Crystal record: Nb3Mo2WB6 (C2)

Nb3Mo2WB6 was derived from TaMoB2 (Amm2) by replacing 33.3% of the Mo by W in an ordered pattern, then replacing Ta by Nb.

We optimised the atoms and lattice with plane-wave r2SCAN in our DFT code, keeping the symmetry. For comparison we relaxed it with the hybrid HSE06 (our DFT code), PBEsol (our DFT code) and the machine-learned potential MACE-MPA-0.

Computing times, on virtual CPUs of a shared AMD EPYC server
Method | k-points | One run
r2SCAN (our DFT code) | 7×6×6 | 77 s on 1 CPU
PBEsol (our DFT code) | 7×6×6 | 72 s on 1 CPU
LAK (VASP) | 7×6×6 | not given
MS0 (VASP) | 7×6×6 | not given
HSE06 (our DFT code) | 7×6×6 | 1.7 min on 4 CPUs
HISS (our DFT code) | 7×6×6 | 86 s on 4 CPUs
MACE-MPA-0 | n/a | under 1 s on 1 CPU
One run is the wall time to compute the 12-atom cell from scratch, at fixed geometry with those k-points, plus any analysis of its bands, orbitals and charges, which differs between methods.

HSE06 tends to make a metal's bands too wide and its moments too large, so a GGA is often nearer to measurement. The density of states is a broadened average over interpolated bands, and can be 20% or more from the value at the Fermi level itself.

The crystal is monoclinic (C2). Its primitive cell in extended XYZ format, in Å:
12
Lattice="-3.1202 -3.2285 0 3.1209 -1.6149 4.2979 -3.1209 1.6149 4.2979" pbc="T T T"
B -3.124 -3.225 2.526
B 0 -1.614 6.815
B -3.117 -1.617 6.824
B -1.56 -3.229 3.545
B -1.561 0 3.535
B -1.56 -1.614 7.833
W -1.56 -3.229 6.102
Mo -1.563 0.002 6.107
Mo -1.558 -1.616 1.809
Nb 0.001 -0.001 0.005
Nb 0 -1.614 4.302
Nb -3.122 -1.613 4.303

Property | r2SCAN | HSE06 | PBEsol | MACE-MPA-0
Formation energy (eV/atom) | −0.677 | −0.728 | −0.697 | −0.648
Volume per atom (Å³) | 10.83 | 10.69 | 10.67 | 10.95
Bulk modulus (GPa) | n/a | n/a | 307 | 335
Density of states within 0.4 eV of E_F (states/eV per atom) | 0.35 | 0.30 | 0.36 | n/a
Shear modulus (GPa) | n/a | n/a | 204 | 191
Debye temperature from elasticity (K) | n/a | n/a | 701 | 683
Highest phonon at Γ (cm⁻¹) | 686 | n/a | 691 | 644

It has no band gap in r2SCAN, and the states at the Fermi level are mainly Nb d and Mo d. It has none in HSE06 or HISS either.

At 0 K, r2SCAN finds no imaginary vibration at the zone centre.